Crystal record: Cs2SrTe2O8 (R-3m)

This crystal was derived from Rb2SrSe2O8 (R-3m) by replacing Rb by Cs, then replacing Se by Te.

Method
VASP relaxed the cell in HSE06, with PBE PAW potentials (O, Sr_sv, Te_GW, Cs_sv), a 520 eV cutoff, Gaussian smearing of 0.02 eV, 25% exact exchange screened at 0.2 1/Å, and energies, forces and stresses corrected to twice the k-points along each axis by r2SCAN's change. A copy was also relaxed with r2SCAN (VASP).

Computing times, on virtual CPUs of a shared Intel Xeon server
Method | k-points | One run
HSE06 (VASP) | 3×3×3 | 11 min on 16 CPUs
r2SCAN (VASP) | 5×5×5 | 5.2 min on 2 CPUs
MS0 (VASP) | 5×5×5 | 3.9 min on 4 CPUs
DD-RSH-CAM (VASP) | 3×3×3 | 7.8 min on 16 CPUs
HSE06+BSE (VASP) | 5×5×5 | 54 min on 16 CPUs
One run is the wall time to compute the 13-atom cell from scratch, at fixed geometry with those k-points, plus any analysis of its bands, orbitals and charges, which differs between methods. One run of DD-RSH-CAM (VASP) leaves out the run for its permittivity. Semilocal runs correct the energies, forces and stresses of HSE06 (VASP) for a coarse k-mesh, and a single run's time leaves them out. The time of a method with +BSE in its name includes its semilocal bands and screening, but not the run whose gap it borrows.

A machine-learned potential finds that this structure, once disturbed, distorts and gains at least 10 meV per atom. Spin-orbit coupling is left out of the properties listed below, though the crystal holds Te. The HSE06 k-mesh is coarse, which can put its gap about 0.05 eV off.

Structure
The crystal is trigonal (R-3m). Its primitive cell in POSCAR format:
Cs2SrTe2O8
1.0
-6.2164 0 0
3.1082 -5.3836 0
3.1082 1.7945 7.7508
O Te Cs Sr
8 2 2 1
Direct
0.6275 0.3138 0.9413
0.3725 0.6862 0.0587
0.0084 0.7444 0.7528
0.9916 0.2556 0.2472
0.0084 0.264 0.7528
0.9916 0.736 0.2472
0.4887 0.7444 0.7528
0.5113 0.2556 0.2472
0.7819 0.3909 0.1728
0.2181 0.6091 0.8272
0.3886 0.1943 0.583
0.6114 0.8057 0.417
0 0 0

Stability
At 0 K, the machine-learned potential SevenNet-l3i5 finds it unstable, with imaginary vibration at the zone centre (down to 54i cm⁻¹).

Properties
Property | Method and value
Band gap (eV) | HSE06 gives 4.76, r2SCAN gives 3.49
Formation energy (eV/atom) | HSE06 gives −1.562, r2SCAN gives −1.714
Volume per atom (Å³) | HSE06 gives 19.95, r2SCAN gives 19.53
Harmonic-mean electron mass (m_e) | r2SCAN gives 0.503

In HSE06 the conduction edge is mainly O p and Te s. The hybrid DD-RSH-CAM in the program VASP disagrees on the band gap, giving 7.11 eV. Excitons were added by the Bethe-Salpeter equation (HSE06+BSE, in VASP), on PBEsol bands moved rigidly to the gap of HSE06. In tests, such excitons' binding energies lay up to 35% above those of published calculations. The ions are held still. In a polar crystal their screening weakens the real binding, at times severalfold if it is well under 1 eV. The equation's k-mesh and limited bands can put its refractive index 5% off, or 10% near the absorption edge. HSE06's gap is often 1 to 3 eV too narrow in a wide-gap crystal, and about 1 eV in a thin film, which puts the excitons too low by as much, and an index up to 15% too high. In HSE06+BSE, the lowest direct exciton's binding energy is 1.77 eV, the lowest bright exciton's energy is 3.80 eV and the mean refractive index at 589 nm is 1.82. The binding energy counts from the smallest direct gap, and that exciton is dark or weak.